Relaxed structures: Zr2AuAl2

The amount of Pd in Zr2AuAl2 was varied, by putting it in place of one Au atom in cells of 60, 30 and 20 atoms. In each cell the atoms and the lattice relaxed.

Zr2AuAl2 (C2/m), relaxed in PBEsol (our DFT code):
{"group": "C2/m", "cell": {"a": 10.235, "b": 4.18, "c": 9.823, "beta": 116.59}, "sites": [["Al", "4i", 0.0348, 0.5, 0.3873], ["Al", "4i", 0.1408, 0.5, 0.0602], ["Au", "4i", 0.2163, 0.5, 0.8376], ["Zr", "4i", 0.0061, 0, 0.1817], ["Zr", "4i", 0.1788, 0, 0.5982]]}

Zr2AuAl2 (C2/m), relaxed in HSE06 (our DFT code):
{"group": "C2/m", "cell": {"a": 10.272, "b": 4.216, "c": 9.87, "beta": 116.77}, "sites": [["Al", "4i", 0.0324, 0.5, 0.386], ["Al", "4i", 0.1408, 0.5, 0.0616], ["Au", "4i", 0.2182, 0.5, 0.8403], ["Zr", "4i", 0.0055, 0, 0.1832], ["Zr", "4i", 0.1781, 0, 0.5956]]}

Zr2AuAl2 (C2/m), relaxed in rev-vdW-DF2 (CP2K):
{"group": "C2/m", "cell": {"a": 10.309, "b": 4.202, "c": 9.944, "beta": 116.75}, "sites": [["Al", "4i", 0.0348, 0.5, 0.3881], ["Al", "4i", 0.141, 0.5, 0.058], ["Au", "4i", 0.2163, 0.5, 0.8367], ["Zr", "4i", 0.0071, 0, 0.1828], ["Zr", "4i", 0.1801, 0, 0.5989]]}

Pd substituting for Au in Zr2AuAl2 (C2/m), 8.33% Pd, relaxed in r2SCAN (our DFT code):
60
Lattice="-10.2805 0 0.0097 -0.6987 6.3203 -8.8327 -0.6987 -6.3203 -8.8327" pbc="T T T"
Al -5.359 0 -17.129
Pd -9.469 0 -16.29
Zr -2.106 0 -16.041
Al -7.962 0 -14.282
Al -2.783 -2.105 -14.248
Al -2.783 2.105 -14.248
Zr -10.165 -2.086 -14.114
Zr -5.034 0 -14.096
Zr -10.165 2.086 -14.114
Zr -7.351 -2.097 -12.392
Zr -2.21 0 -12.393
Zr -7.351 2.097 -12.392
Al -4.458 -2.105 -12.243
Al -9.6 0 -12.236
Al -4.458 2.105 -12.243
Zr -5.084 -4.213 -10.438
Zr -10.228 -2.105 -10.421
Zr -5.087 0 -10.437
Zr -10.228 2.105 -10.421
Zr -5.084 4.213 -10.438
Au -2.887 -2.109 -10.252
Au -2.887 2.109 -10.252
Au -8.03 -4.215 -10.241
Au -8.028 0 -10.247
Au -8.03 4.215 -10.241
Al -1.875 -4.214 -9.36
Al -7.019 -2.105 -9.364
Al -1.886 0 -9.362
Al -7.019 2.105 -9.364
Al -1.875 4.214 -9.36
Al -9.782 -4.239 -8.277
Al -4.656 -2.109 -8.292
Al -9.797 0 -8.287
Al -4.656 2.109 -8.292
Al -9.782 4.239 -8.277
Au -3.651 -4.219 -7.407
Au -8.793 -2.108 -7.404
Au -3.653 0 -7.404
Au -8.793 2.108 -7.404
Au -3.651 4.219 -7.407
Zr -6.606 -4.219 -7.223
Zr -1.449 -2.111 -7.222
Zr -6.592 0 -7.214
Zr -1.449 2.111 -7.222
Zr -6.606 4.219 -7.223
Al -7.223 -2.11 -5.412
Al -2.081 0 -5.416
Al -7.223 2.11 -5.412
Zr -4.328 -2.108 -5.264
Zr -9.469 0 -5.255
Zr -4.328 2.108 -5.264
Zr -1.514 -2.108 -3.559
Zr -6.653 0 -3.553
Zr -1.514 2.108 -3.559
Al -8.899 -2.118 -3.407
Al -3.756 0 -3.41
Al -8.899 2.118 -3.407
Zr -9.522 0 -1.599
Au -2.182 0 -1.417
Al -6.331 0 -0.519

Pd substituting for Au in Zr2AuAl2 (C2/m), 8.33% Pd, relaxed in PBEsol (our DFT code):
60
Lattice="-10.2177 0 -0.0048 -0.7069 6.282 -8.7674 -0.7069 -6.282 -8.7674" pbc="T T T"
Al -5.352 0 -17.01
Pd -9.432 0 -16.168
Zr -2.111 0 -15.924
Al -7.913 0 -14.181
Al -2.766 -2.092 -14.139
Al -2.766 2.092 -14.139
Zr -10.114 -2.071 -14.034
Zr -5.016 0 -14.007
Zr -10.114 2.071 -14.034
Zr -7.333 -2.084 -12.3
Zr -2.224 0 -12.293
Zr -7.333 2.084 -12.3
Al -4.468 -2.092 -12.162
Al -9.579 0 -12.161
Al -4.468 2.092 -12.162
Zr -5.071 -4.188 -10.364
Zr -10.183 -2.093 -10.354
Zr -5.073 0 -10.362
Zr -10.183 2.093 -10.354
Zr -5.071 4.188 -10.364
Au -7.997 -4.189 -10.188
Au -2.886 -2.097 -10.188
Au -7.995 0 -10.19
Au -2.886 2.097 -10.188
Au -7.997 4.189 -10.188
Al -1.874 -4.189 -9.291
Al -6.988 -2.093 -9.303
Al -1.887 0 -9.293
Al -6.988 2.093 -9.303
Al -1.874 4.189 -9.291
Al -9.734 -4.215 -8.232
Al -4.64 -2.097 -8.237
Al -9.75 0 -8.24
Al -4.64 2.097 -8.237
Al -9.734 4.215 -8.232
Au -8.748 -2.096 -7.353
Au -8.748 2.096 -7.353
Au -3.637 -4.194 -7.347
Au -3.639 0 -7.344
Au -3.637 4.194 -7.347
Zr -6.572 -4.193 -7.181
Zr -1.446 -2.098 -7.172
Zr -6.558 0 -7.173
Zr -1.446 2.098 -7.172
Zr -6.572 4.193 -7.181
Al -7.167 -2.097 -5.376
Al -2.056 0 -5.374
Al -7.167 2.097 -5.376
Zr -4.3 -2.095 -5.24
Zr -9.41 0 -5.24
Zr -4.3 2.095 -5.24
Zr -1.52 -2.095 -3.525
Zr -6.627 0 -3.526
Zr -1.52 2.095 -3.525
Al -8.871 -2.107 -3.401
Al -3.758 0 -3.394
Al -8.871 2.107 -3.401
Zr -9.47 0 -1.6
Au -2.174 0 -1.419
Al -6.294 0 -0.521

Pd substituting for Au in Zr2AuAl2 (C2/m), 8.33% Pd, relaxed in HSE06 (our DFT code):
60
Lattice="-10.2483 0 0.0147 -0.6922 6.3387 -8.7938 -0.6922 -6.3387 -8.7938" pbc="T T T"
Al -5.34 0 -17.043
Pd -9.435 0 -16.23
Zr -2.1 0 -15.958
Al -2.768 -2.111 -14.189
Al -7.935 0 -14.224
Al -2.768 2.111 -14.189
Zr -10.123 -2.095 -14.031
Zr -5.006 0 -14.019
Zr -10.123 2.095 -14.031
Zr -2.202 0 -12.351
Zr -7.327 -2.102 -12.348
Zr -7.327 2.102 -12.348
Al -4.439 -2.111 -12.184
Al -9.565 0 -12.173
Al -4.439 2.111 -12.184
Zr -5.052 -4.225 -10.403
Zr -10.182 -2.111 -10.382
Zr -5.057 0 -10.403
Zr -10.182 2.111 -10.382
Zr -5.052 4.225 -10.403
Au -7.993 -4.227 -10.179
Au -2.867 -2.116 -10.194
Au -7.992 0 -10.187
Au -2.867 2.116 -10.194
Au -7.993 4.227 -10.179
Al -1.857 -4.226 -9.327
Al -6.987 -2.111 -9.33
Al -1.872 0 -9.327
Al -6.987 2.111 -9.33
Al -1.857 4.226 -9.327
Al -9.751 -4.256 -8.225
Al -4.642 -2.115 -8.246
Al -9.766 0 -8.239
Al -4.642 2.115 -8.246
Al -9.751 4.256 -8.225
Au -3.642 -4.231 -7.386
Au -8.768 -2.115 -7.381
Au -3.645 0 -7.381
Au -8.768 2.115 -7.381
Au -3.642 4.231 -7.386
Zr -6.59 -4.229 -7.176
Zr -1.449 -2.117 -7.179
Zr -6.577 0 -7.167
Zr -1.449 2.117 -7.179
Zr -6.59 4.229 -7.176
Al -7.198 -2.116 -5.388
Al -2.071 0 -5.396
Al -7.198 2.116 -5.388
Zr -4.307 -2.114 -5.226
Zr -9.432 0 -5.215
Zr -4.307 2.114 -5.226
Zr -1.513 -2.114 -3.556
Zr -1.513 2.114 -3.556
Zr -6.635 0 -3.546
Al -8.869 -2.123 -3.383
Al -3.742 0 -3.389
Al -8.869 2.123 -3.383
Zr -9.482 0 -1.599
Au -2.169 0 -1.397
Al -6.307 0 -0.52

Pd substituting for Au in Zr2AuAl2 (C2/m), 16.7% Pd, relaxed in r2SCAN (our DFT code):
30
Lattice="5.1467 -6.3052 -0.0051 -5.1467 -6.3052 0.0051 4.4475 0 -8.8269" pbc="T T T"
Al 5.639 -10.532 -8.278
Al 5.624 -6.305 -8.295
Al 5.639 -2.079 -8.278
Pd 1.517 -6.305 -7.464
Au 6.641 -8.403 -7.414
Au 6.641 -4.207 -7.414
Zr 3.688 -8.406 -7.221
Zr -1.404 -6.305 -7.194
Zr 3.688 -4.204 -7.221
Al 3.018 -6.305 -5.454
Al 3.057 -10.508 -5.413
Al 3.057 -2.103 -5.413
Zr 0.81 -8.388 -5.281
Zr 5.947 -6.305 -5.26
Zr 0.81 -4.222 -5.281
Zr 3.634 -8.399 -3.562
Zr -1.51 -6.305 -3.552
Zr 3.634 -4.211 -3.562
Al 1.384 -10.499 -3.411
Al 1.384 -6.305 -3.407
Al 1.384 -2.111 -3.411
Zr 0.75 -8.406 -1.6
Zr 5.901 -6.305 -1.613
Zr 0.75 -4.205 -1.6
Au -2.2 -8.406 -1.402
Au 2.956 -6.305 -1.416
Au -2.2 -4.204 -1.402
Al -1.171 -10.51 -0.53
Al -1.187 -6.305 -0.52
Al -1.171 -2.1 -0.53

Pd substituting for Au in Zr2AuAl2 (C2/m), 16.7% Pd, relaxed in PBEsol (our DFT code):
30
Lattice="5.1109 -6.2715 0.0042 -5.1109 -6.2715 -0.0042 4.4007 0 -8.7544" pbc="T T T"
Al 5.586 -10.476 -8.209
Al 5.566 -6.272 -8.222
Al 5.586 -2.067 -8.209
Pd 1.493 -6.272 -7.39
Au 6.583 -8.358 -7.338
Au 6.583 -4.185 -7.338
Zr 3.648 -8.361 -7.167
Zr 3.648 -4.182 -7.167
Zr -1.407 -6.272 -7.145
Al 3.048 -10.45 -5.362
Al 3.012 -6.272 -5.402
Al 3.048 -2.093 -5.362
Zr 0.808 -8.34 -5.254
Zr 0.808 -4.204 -5.254
Zr 5.908 -6.272 -5.222
Zr 3.589 -8.353 -3.519
Zr -1.52 -6.272 -3.52
Zr 3.589 -4.19 -3.519
Al 1.344 -10.441 -3.391
Al 1.346 -6.272 -3.383
Al 1.344 -2.102 -3.391
Zr 0.744 -8.361 -1.58
Zr 5.859 -6.272 -1.589
Zr 0.744 -4.182 -1.58
Au -2.187 -8.363 -1.411
Au 2.931 -6.272 -1.408
Au -2.187 -4.18 -1.411
Al -1.16 -10.454 -0.528
Al -1.183 -6.272 -0.518
Al -1.16 -2.089 -0.528

Pd substituting for Au in Zr2AuAl2 (C2/m), 16.7% Pd, relaxed in HSE06 (our DFT code):
30
Lattice="5.1315 -6.3257 -0.0051 -5.1315 -6.3257 0.0051 4.4343 0 -8.7899" pbc="T T T"
Al 5.617 -10.571 -8.23
Al 5.598 -6.326 -8.249
Al 5.617 -2.081 -8.23
Au 6.616 -8.432 -7.399
Pd 1.505 -6.326 -7.447
Au 6.616 -4.22 -7.399
Zr 3.667 -8.437 -7.182
Zr -1.415 -6.326 -7.157
Zr 3.667 -4.214 -7.182
Al 3.049 -10.544 -5.396
Al 3.007 -6.326 -5.444
Al 3.049 -2.108 -5.396
Zr 0.814 -8.42 -5.242
Zr 5.938 -6.326 -5.224
Zr 0.814 -4.232 -5.242
Zr 3.615 -8.425 -3.563
Zr 3.615 -4.226 -3.563
Zr -1.513 -6.326 -3.548
Al 1.378 -10.535 -3.39
Al 1.379 -6.326 -3.388
Al 1.378 -2.116 -3.39
Zr 0.761 -8.431 -1.602
Zr 5.896 -6.326 -1.615
Zr 0.761 -4.22 -1.602
Au -2.187 -8.434 -1.382
Au 2.954 -6.326 -1.396
Au -2.187 -4.218 -1.382
Al -1.156 -10.544 -0.542
Al -1.182 -6.326 -0.522
Al -1.156 -2.108 -0.542

Pd substituting for Au in Zr2AuAl2 (C2/m), 25% Pd, relaxed in r2SCAN (our DFT code):
20
Lattice="-5.139 2.1053 0.0053 5.1392 6.3163 -0.0053 -0.6978 -2.1055 -8.8061" pbc="T T T"
Al 0.494 -0.028 -8.257
Al 0.49 4.238 -8.255
Pd -3.629 -0.001 -7.444
Au 1.485 2.106 -7.401
Zr -1.457 2.103 -7.203
Zr 3.715 4.214 -7.192
Al -2.126 0.003 -5.438
Al -2.087 4.209 -5.4
Zr -4.335 2.085 -5.256
Zr 0.814 4.231 -5.271
Zr 3.624 4.222 -3.555
Zr -1.516 2.095 -3.55
Al 1.379 2.109 -3.409
Al 1.381 6.313 -3.395
Zr -4.38 2.107 -1.595
Zr 0.757 4.209 -1.591
Au -2.19 4.205 -1.404
Au 2.953 6.321 -1.395
Al -1.179 2.107 -0.513
Al -1.169 6.313 -0.536

Pd substituting for Au in Zr2AuAl2 (C2/m), 25% Pd, relaxed in PBEsol (our DFT code):
20
Lattice="-5.1051 2.0934 -0.0036 5.1049 6.2798 0.0036 -0.7084 -2.0933 -8.7438" pbc="T T T"
Al 0.476 -0.028 -8.199
Al 0.472 4.215 -8.197
Pd -3.617 -0.001 -7.38
Au 1.464 2.094 -7.334
Zr -1.459 2.091 -7.157
Zr 3.68 4.191 -7.134
Al -2.096 0.004 -5.394
Al -2.059 4.184 -5.358
Zr -4.302 2.069 -5.24
Zr 0.814 4.21 -5.246
Zr -1.528 2.084 -3.513
Zr 3.579 4.198 -3.513
Al 1.338 2.097 -3.392
Al 1.341 6.276 -3.373
Zr -4.355 2.096 -1.587
Zr 0.749 4.183 -1.574
Au -2.18 4.182 -1.412
Au 2.929 6.284 -1.393
Al -1.172 2.095 -0.508
Al -1.16 6.277 -0.533

Pd substituting for Au in Zr2AuAl2 (C2/m), 25% Pd, relaxed in HSE06 (our DFT code):
20
Lattice="-5.1257 2.1107 0.0068 5.1266 6.3343 -0.0078 -0.6932 -2.1103 -8.7681" pbc="T T T"
Al 0.491 -0.032 -8.211
Al 0.488 4.254 -8.209
Pd -3.621 -0.002 -7.428
Au 1.479 2.111 -7.386
Zr -1.458 2.114 -7.161
Zr 3.7 4.223 -7.154
Al -2.123 0.003 -5.425
Al -2.08 4.222 -5.38
Zr -4.318 2.095 -5.216
Zr 0.817 4.239 -5.234
Zr 3.61 4.238 -3.555
Zr -1.516 2.098 -3.548
Al 1.375 2.116 -3.389
Al 1.377 6.331 -3.378
Zr -4.358 2.111 -1.599
Zr 0.767 4.222 -1.593
Au -2.176 4.217 -1.385
Au 2.951 6.341 -1.378
Al -1.169 2.114 -0.516
Al -1.157 6.331 -0.545

Pd substituting for Au in Zr2AuAl2 (C2/m), 25% Pd, relaxed in rev-vdW-DF2 (CP2K):
20
Lattice="-5.1447 2.1041 0.0062 5.1449 6.3126 -0.0061 -0.6972 -2.1043 -8.837" pbc="T T T"
Al 0.502 -0.024 -8.308
Al 0.499 4.231 -8.306
Pd -3.638 -0.001 -7.439
Au 1.486 2.104 -7.405
Zr -1.453 2.101 -7.224
Zr 3.728 4.211 -7.213
Al -2.101 0.003 -5.439
Al -2.067 4.206 -5.406
Zr -4.336 2.081 -5.292
Zr 0.819 4.232 -5.309
Zr 3.628 4.218 -3.553
Zr -1.519 2.096 -3.544
Al 1.36 2.108 -3.437
Al 1.365 6.308 -3.418
Zr -4.391 2.106 -1.604
Zr 0.752 4.206 -1.601
Au -2.192 4.203 -1.432
Au 2.958 6.318 -1.423
Al -1.189 2.107 -0.499
Al -1.182 6.309 -0.518
